Relaxed structures: LiNbF6

One point defect at a time was put into strained LiNbF6: Nb vacancy; Cu interstitial. The perfect cell has 32 atoms. Its lattice was held, and the atoms relaxed.

LiNbF6 (R-3), under -2% of biaxial strain in the (0001) plane ({111} on the underlying cubic axes), relaxed in PBEsol (VASP):
{"group": "R-3", "cell": {"a": 5.425, "c": 13.585}, "sites": [["F", "18f", 0.0097, 0.5633, 0.7475], ["Li", "3b", 0, 0, 0.5], ["Nb", "3a", 0, 0, 0]]}

A neutral Cu interstitial in LiNbF6 (R-3), under -2% of biaxial strain in the (0001) plane ({111} on the underlying cubic axes), 32-atom cell, spin-polarized, relaxed in PBEsol (VASP):
{"group": "R3", "cell": {"a": 10.85, "c": 13.585}, "sites": [["Cu", "3a", 0, 0, 0.2381], ["F", "9b", 0.0002, 0.2861, 0.2527], ["F", "9b", 0.0097, 0.8155, 0.2519], ["F", "9b", 0.0437, 0.8802, 0.9171], ["F", "9b", 0.0452, 0.1703, 0.4167], ["F", "9b", 0.0469, 0.6771, 0.4125], ["F", "9b", 0.1215, 0.4541, 0.4144], ["F", "9b", 0.1592, 0.0461, 0.0807], ["F", "9b", 0.1789, 0.1247, 0.5836], ["Li", "3a", 0, 0, 0.5033], ["Li", "9b", 0.0015, 0.5033, 0.4964], ["Nb", "3a", 0, 0, 0.9945], ["Nb", "9b", 0.0006, 0.4947, 0.002]]}
